Relaxed structures: Cu2HgSnSe4

In Cu2HgSnSe4, one Sn atom in 4 was replaced by Hf or Re. All runs used one cell of 32 atoms, in which the atoms and the lattice relaxed.

Cu2HgSnSe4 (I-42m), relaxed in HSE06:
{"group": "I-42m", "cell": {"a": 5.88, "c": 11.519}, "sites": [["Cu", "4d", 0, 0.5, 0.25], ["Hg", "2a", 0, 0, 0], ["Se", "8i", 0.2413, 0.2413, 0.6382], ["Sn", "2b", 0, 0, 0.5]]}

Hf substituting for Sn in Cu2HgSnSe4 (I-42m), 1 in 4, relaxed in r2SCAN:
{"group": "I-4m2", "cell": {"a": 8.295, "c": 22.921}, "sites": [["Cu", "16j", 0.2497, 0.25, 0.125], ["Hf", "2b", 0, 0, 0.5], ["Hg", "4e", 0, 0, 0.2496], ["Hg", "4f", 0, 0.5, 0.0008], ["Se", "8i", 0, 0.2391, 0.569], ["Se", "8i", 0, 0.2423, 0.0711], ["Se", "8i", 0, 0.2571, 0.3208], ["Se", "8i", 0, 0.2576, 0.8209], ["Sn", "2a", 0, 0, 0], ["Sn", "2c", 0, 0.5, 0.25], ["Sn", "2d", 0, 0.5, 0.75]]}

Hf substituting for Sn in Cu2HgSnSe4 (I-42m), 1 in 4, relaxed in PBEsol:
{"group": "I-4m2", "cell": {"a": 8.223, "c": 22.766}, "sites": [["Cu", "16j", 0.2499, 0.2499, 0.6249], ["Hf", "2b", 0, 0, 0.5], ["Hg", "4e", 0, 0, 0.2496], ["Hg", "4f", 0, 0.5, 0.0008], ["Se", "8i", 0, 0.2404, 0.5695], ["Se", "8i", 0, 0.2444, 0.0719], ["Se", "8i", 0, 0.2549, 0.3216], ["Se", "8i", 0, 0.2555, 0.8218], ["Sn", "2a", 0, 0, 0], ["Sn", "2c", 0, 0.5, 0.25], ["Sn", "2d", 0, 0.5, 0.75]]}

Hf substituting for Sn in Cu2HgSnSe4 (I-42m), 1 in 4, relaxed in HSE06:
{"group": "I-4m2", "cell": {"a": 8.324, "c": 23.015}, "sites": [["Cu", "16j", 0.2493, 0.2501, 0.8748], ["Hf", "2b", 0, 0, 0.5], ["Hg", "4e", 0, 0, 0.2503], ["Hg", "4f", 0, 0.5, 0.0011], ["Se", "8i", 0, 0.2401, 0.5678], ["Se", "8i", 0, 0.2409, 0.0694], ["Se", "8i", 0, 0.2579, 0.8188], ["Se", "8i", 0, 0.2587, 0.3193], ["Sn", "2a", 0, 0, 0], ["Sn", "2c", 0, 0.5, 0.25], ["Sn", "2d", 0, 0.5, 0.75]]}

Re substituting for Sn in Cu2HgSnSe4 (I-42m), 1 in 4, spin-polarized, relaxed in r2SCAN:
{"group": "I-4m2", "cell": {"a": 8.287, "c": 22.624}, "sites": [["Cu", "16j", 0.2466, 0.2488, 0.3767], ["Hg", "4e", 0, 0, 0.2453], ["Hg", "4f", 0, 0.5, 0.5066], ["Re", "2b", 0, 0, 0.5], ["Se", "8i", 0, 0.2215, 0.5665], ["Se", "8i", 0, 0.2462, 0.0698], ["Se", "8i", 0, 0.2533, 0.3196], ["Se", "8i", 0, 0.2621, 0.8245], ["Sn", "2a", 0, 0, 0], ["Sn", "2c", 0, 0.5, 0.25], ["Sn", "2d", 0, 0.5, 0.75]]}

Re substituting for Sn in Cu2HgSnSe4 (I-42m), 1 in 4, spin-polarized, relaxed in PBEsol:
{"group": "I-4m2", "cell": {"a": 8.216, "c": 22.506}, "sites": [["Cu", "16j", 0.2463, 0.2485, 0.3766], ["Hg", "4e", 0, 0, 0.2449], ["Hg", "4f", 0, 0.5, 0.5055], ["Re", "2b", 0, 0, 0.5], ["Se", "8i", 0, 0.2222, 0.5667], ["Se", "8i", 0, 0.2482, 0.0707], ["Se", "8i", 0, 0.2497, 0.3204], ["Se", "8i", 0, 0.2601, 0.8257], ["Sn", "2a", 0, 0, 0], ["Sn", "2c", 0, 0.5, 0.25], ["Sn", "2d", 0, 0.5, 0.75]]}

Re substituting for Sn in Cu2HgSnSe4 (I-42m), 1 in 4, spin-polarized, relaxed in HSE06:
{"group": "I-4m2", "cell": {"a": 8.312, "c": 22.749}, "sites": [["Cu", "16j", 0.2473, 0.249, 0.3763], ["Hg", "4e", 0, 0, 0.2463], ["Hg", "4f", 0, 0.5, 0.5046], ["Re", "2b", 0, 0, 0.5], ["Se", "8i", 0, 0.2233, 0.5648], ["Se", "8i", 0, 0.2439, 0.0687], ["Se", "8i", 0, 0.2548, 0.3183], ["Se", "8i", 0, 0.2623, 0.8221], ["Sn", "2a", 0, 0, 0], ["Sn", "2c", 0, 0.5, 0.25], ["Sn", "2d", 0, 0.5, 0.75]]}
